Relaxed structures: Ru2Co4Cu

In Ru2Co4Cu, every Cu atom was replaced by Ni or Ag. Each began in the structure of Ru2Co4Cu, and the atoms and the lattice relaxed within its symmetry.

Ru2Co4Ag (R3m), held on the lattice of Ru2Co4Cu, spin-polarized, relaxed in PBEsol (VASP):
{"group": "R3m", "cell": {"a": 2.552, "c": 42.977}, "sites": [["Ag", "3a", 0, 0, 0.4264], ["Co", "3a", 0, 0, 0.5715], ["Co", "3a", 0, 0, 0.7086], ["Co", "3a", 0, 0, 0.8609], ["Co", "3a", 0, 0, 0.9993], ["Ru", "3a", 0, 0, 0.1484], ["Ru", "3a", 0, 0, 0.285]]}
